Monoclinic Y2ScGaN4 from first principles

This crystal was derived from Y2ScInN4 (C2/m; itself made from Y3ScN4 by substitution) by replacing In by Ga.

How was it computed?
Quantum ESPRESSO relaxed the cell in PBEsol, with GBRV 1.5 ultrasoft PBEsol pseudopotentials, cutoffs of 50 Ry for the orbitals and 400 Ry for the density, and Gaussian smearing of 0.02 eV. That geometry also served for r2SCAN (VASP). A copy was also relaxed with the machine-learned potential PET-OMat-S.

Computing times, on virtual CPUs of a shared server
Method | k-points | One run
PBEsol (Quantum ESPRESSO) | 8×5×8 | 4.7 min on 16 CPUs
r2SCAN (VASP) | 8×5×8 | not given
PET-OMat-S | n/a | under 1 s on 1 CPU
One run is the wall time to compute the 16-atom cell from scratch, at fixed geometry with those k-points, plus any analysis of its bands, orbitals and charges, which differs between methods.

Where are the atoms?
The crystal is monoclinic (C2/m). Its primitive cell in extended XYZ format, in Å:
16
Lattice="0 3.2565 0 -0.6384 0 5.6933 10.8343 -1.6283 -0.254" pbc="T T T"
N 1.285 1.628 1.104
N 4.017 0 0.245
N 9.516 1.628 1.462
N 6.603 0 2.462
N 0.68 0 3.978
N 3.593 1.628 2.978
N 8.911 0 4.336
N 6.179 1.628 5.195
Sc 0 0 0
Sc -0.319 1.628 2.847
Y 8.155 0 0.61
Y 5.298 1.628 1.319
Y 4.898 0 4.12
Y 2.041 1.628 4.83
Ga 2.542 0 1.849
Ga 7.654 1.628 3.59

What is known of its stability?
At 0 K, PET-OMat-S finds it unstable against strain.

What does the calculation predict?
Band gap (eV): PBEsol gives 0.55, r2SCAN gives 1.03
Formation energy (eV/atom): PBEsol gives −1.383, PET-OMat-S gives −1.287
Volume per atom (Å³): PBEsol gives 12.52, PET-OMat-S gives 12.94
Harmonic-mean electron mass (m_e): PBEsol gives 0.272, r2SCAN gives 0.320
Harmonic-mean hole mass (m_e): PBEsol gives 0.48, r2SCAN gives 0.52

In PBEsol the gap is indirect; the valence edge is mainly N p; the conduction edge is mainly Y d and Sc d.